Computed properties of HfZrSn2Si4O16 (P-4m2)

This crystal was derived from HfSiO4 (I41/amd) by replacing 50% of the Hf by Sn in an ordered pattern, then replacing 50% of the Hf by Zr in an ordered pattern.

How was it computed?
VASP relaxed the cell in PBE, with PBE PAW potentials (O, Si, Zr_sv, Sn_d, Hf_pv), a 520 eV cutoff, Gaussian smearing of 0.02 eV. That geometry also served for the hybrid HSEsol (VASP). A copy was also relaxed with the machine-learned potential MACE-MPA-0.

Computing times, on virtual CPUs of a shared server
Method | k-points | One run
PBE (VASP) | 4×3×3 | 4.1 min on 1 CPU
r2SCAN (VASP) | 4×3×3 | 4.5 min on 2 CPUs
HSEsol (VASP) | 2×2×2 | 6.9 min on 6 CPUs
MACE-MPA-0 | n/a | 1 s on 1 CPU
One run is the wall time to compute the 24-atom cell from scratch, at fixed geometry with those k-points, plus any analysis of its bands, orbitals and charges, which differs between methods.

Where are the atoms?
The crystal is tetragonal (P-4m2). Its primitive cell in extended XYZ format, in Å:
24
Lattice="0 0 6.0599 0 6.6238 0 -6.6238 0 0" pbc="T T T"
O -3.312 2.089 4.97
O 0 5.392 1.937
O -5.415 3.312 3.428
O -2.096 0 0.408
O -1.209 3.312 3.428
O -4.528 0 0.408
O 0 1.232 1.937
O -3.312 4.535 4.97
O -1.223 0 4.12
O -4.544 3.312 1.092
O 0 4.521 5.662
O -3.312 1.216 2.622
O 0 2.103 5.662
O -3.312 5.408 2.622
O -2.08 3.312 1.092
O -5.401 0 4.12
Si 0 3.312 4.545
Si -3.312 0 1.515
Si 0 0 3.024
Si -3.312 3.312 0.006
Sn 0 0 6.057
Sn -3.312 3.312 3.033
Zr -3.312 0 4.545
Hf 0 3.312 1.515

What does the calculation predict?
Band gap (eV): PBE gives 2.60, HSEsol gives 4.17
Formation energy (eV/atom): PBE gives −2.621, MACE-MPA-0 gives −2.765
Volume per atom (Å³): PBE gives 11.08, MACE-MPA-0 gives 11.09
Bulk modulus (GPa): MACE-MPA-0 gives 201

In PBE the gap is direct in this ordered cell; the valence edge is mainly O p.

What is known of its stability?
At 0 K, MACE-MPA-0 finds no imaginary vibration at the zone centre.